Relaxed structures: MoNi4

Biaxial strain was applied to MoNi4 in the (001) plane. Positive strain is tensile. The atoms and the rest of the lattice relaxed, so that the only stress is the imposed one.

MoNi4 (I4/m), relaxed in HISS (our DFT code):
{"group": "I4/m", "cell": {"a": 5.647, "c": 3.475}, "sites": [["Mo", "2a", 0, 0, 0], ["Ni", "8h", 0.0991, 0.7009, 0.5]]}

MoNi4 (I4/m), -3% biaxial strain in the (001) plane, relaxed in r2SCAN (our DFT code):
{"group": "I4/m", "cell": {"a": 5.501, "c": 3.656}, "sites": [["Mo", "2a", 0, 0, 0], ["Ni", "8h", 0.0983, 0.6987, 0.5]]}

MoNi4 (I4/m), -3% biaxial strain in the (001) plane, relaxed in PBEsol (our DFT code):
{"group": "I4/m", "cell": {"a": 5.483, "c": 3.643}, "sites": [["Mo", "2a", 0, 0, 0], ["Ni", "8h", 0.0984, 0.6989, 0.5]]}

MoNi4 (I4/m), -3% biaxial strain in the (001) plane, relaxed in HISS (our DFT code):
{"group": "I4/m", "cell": {"a": 5.478, "c": 3.613}, "sites": [["Mo", "2a", 0, 0, 0], ["Ni", "8h", 0.0991, 0.7002, 0.5]]}

MoNi4 (I4/m), -3% biaxial strain in the (001) plane, relaxed in HSE06 (our DFT code):
{"group": "I4/m", "cell": {"a": 5.499, "c": 3.637}, "sites": [["Mo", "2a", 0, 0, 0], ["Ni", "8h", 0.0989, 0.7002, 0.5]]}

MoNi4 (I4/m), -3% biaxial strain in the (001) plane, relaxed in LDA (CP2K):
{"group": "I4/m", "cell": {"a": 5.431, "c": 3.622}, "sites": [["Mo", "2a", 0, 0, 0], ["Ni", "8h", 0.0977, 0.6983, 0.5]]}

MoNi4 (I4/m), -1.5% biaxial strain in the (001) plane, relaxed in r2SCAN (our DFT code):
{"group": "I4/m", "cell": {"a": 5.586, "c": 3.588}, "sites": [["Mo", "2a", 0, 0, 0], ["Ni", "8h", 0.0988, 0.6987, 0.5]]}

MoNi4 (I4/m), -1.5% biaxial strain in the (001) plane, relaxed in PBEsol (our DFT code):
{"group": "I4/m", "cell": {"a": 5.568, "c": 3.578}, "sites": [["Mo", "2a", 0, 0, 0], ["Ni", "8h", 0.099, 0.6989, 0.5]]}

MoNi4 (I4/m), -1.5% biaxial strain in the (001) plane, relaxed in HISS (our DFT code):
{"group": "I4/m", "cell": {"a": 5.563, "c": 3.543}, "sites": [["Mo", "2a", 0, 0, 0], ["Ni", "8h", 0.0992, 0.7004, 0.5]]}

MoNi4 (I4/m), -1.5% biaxial strain in the (001) plane, relaxed in HSE06 (our DFT code):
{"group": "I4/m", "cell": {"a": 5.584, "c": 3.567}, "sites": [["Mo", "2a", 0, 0, 0], ["Ni", "8h", 0.0992, 0.7003, 0.5]]}

MoNi4 (I4/m), -1.5% biaxial strain in the (001) plane, relaxed in LDA (CP2K):
{"group": "I4/m", "cell": {"a": 5.515, "c": 3.554}, "sites": [["Mo", "2a", 0, 0, 0], ["Ni", "8h", 0.0984, 0.6982, 0.5]]}

MoNi4 (I4/m), +1.5% biaxial strain in the (001) plane, relaxed in r2SCAN (our DFT code):
{"group": "I4/m", "cell": {"a": 5.756, "c": 3.454}, "sites": [["Mo", "2a", 0, 0, 0], ["Ni", "8h", 0.0995, 0.6989, 0.5]]}

MoNi4 (I4/m), +1.5% biaxial strain in the (001) plane, relaxed in PBEsol (our DFT code):
{"group": "I4/m", "cell": {"a": 5.737, "c": 3.446}, "sites": [["Mo", "2a", 0, 0, 0], ["Ni", "8h", 0.0999, 0.6989, 0.5]]}

MoNi4 (I4/m), +1.5% biaxial strain in the (001) plane, relaxed in HISS (our DFT code):
{"group": "I4/m", "cell": {"a": 5.732, "c": 3.406}, "sites": [["Mo", "2a", 0, 0, 0], ["Ni", "8h", 0.0991, 0.7016, 0.5]]}

MoNi4 (I4/m), +1.5% biaxial strain in the (001) plane, relaxed in HSE06 (our DFT code):
{"group": "I4/m", "cell": {"a": 5.755, "c": 3.431}, "sites": [["Mo", "2a", 0, 0, 0], ["Ni", "8h", 0.0995, 0.7011, 0.5]]}

MoNi4 (I4/m), +1.5% biaxial strain in the (001) plane, relaxed in LDA (CP2K):
{"group": "I4/m", "cell": {"a": 5.683, "c": 3.419}, "sites": [["Mo", "2a", 0, 0, 0], ["Ni", "8h", 0.0997, 0.6979, 0.5]]}

MoNi4 (I4/m), +3% biaxial strain in the (001) plane, relaxed in r2SCAN (our DFT code):
{"group": "I4/m", "cell": {"a": 5.841, "c": 3.386}, "sites": [["Mo", "2a", 0, 0, 0], ["Ni", "8h", 0.0999, 0.6989, 0.5]]}

MoNi4 (I4/m), +3% biaxial strain in the (001) plane, relaxed in PBEsol (our DFT code):
{"group": "I4/m", "cell": {"a": 5.822, "c": 3.379}, "sites": [["Mo", "2a", 0, 0, 0], ["Ni", "8h", 0.1003, 0.6988, 0.5]]}

MoNi4 (I4/m), +3% biaxial strain in the (001) plane, relaxed in HISS (our DFT code):
{"group": "I4/m", "cell": {"a": 5.817, "c": 3.339}, "sites": [["Mo", "2a", 0, 0, 0], ["Ni", "8h", 0.099, 0.7023, 0.5]]}

MoNi4 (I4/m), +3% biaxial strain in the (001) plane, relaxed in HSE06 (our DFT code):
{"group": "I4/m", "cell": {"a": 5.84, "c": 3.363}, "sites": [["Mo", "2a", 0, 0, 0], ["Ni", "8h", 0.0996, 0.7016, 0.5]]}

MoNi4 (I4/m), +3% biaxial strain in the (001) plane, relaxed in LDA (CP2K):
{"group": "I4/m", "cell": {"a": 5.767, "c": 3.35}, "sites": [["Mo", "2a", 0, 0, 0], ["Ni", "8h", 0.1003, 0.6976, 0.5]]}

MoNi4 (I4/m), +3% biaxial strain in the (001) plane, other dimensions held, relaxed in r2SCAN (our DFT code):
{"group": "I4/m", "cell": {"a": 5.841, "c": 3.521}, "sites": [["Mo", "2a", 0, 0, 0], ["Ni", "8h", 0.0999, 0.7002, 0.5]]}

MoNi4 (I4/m), +3% biaxial strain in the (001) plane, other dimensions held, relaxed in PBEsol (our DFT code):
{"group": "I4/m", "cell": {"a": 5.822, "c": 3.512}, "sites": [["Mo", "2a", 0, 0, 0], ["Ni", "8h", 0.1003, 0.7002, 0.5]]}

MoNi4 (I4/m), +3% biaxial strain in the (001) plane, other dimensions held, relaxed in HISS (our DFT code):
{"group": "I4/m", "cell": {"a": 5.817, "c": 3.474}, "sites": [["Mo", "2a", 0, 0, 0], ["Ni", "8h", 0.0992, 0.7034, 0.5]]}

MoNi4 (I4/m), +3% biaxial strain in the (001) plane, other dimensions held, relaxed in HSE06 (our DFT code):
{"group": "I4/m", "cell": {"a": 5.84, "c": 3.498}, "sites": [["Mo", "2a", 0, 0, 0], ["Ni", "8h", 0.0998, 0.7029, 0.5]]}

MoNi4 (I4/m), +3% biaxial strain in the (001) plane, other dimensions held, relaxed in LDA (CP2K):
{"group": "I4/m", "cell": {"a": 5.767, "c": 3.487}, "sites": [["Mo", "2a", 0, 0, 0], ["Ni", "8h", 0.1001, 0.6991, 0.5]]}
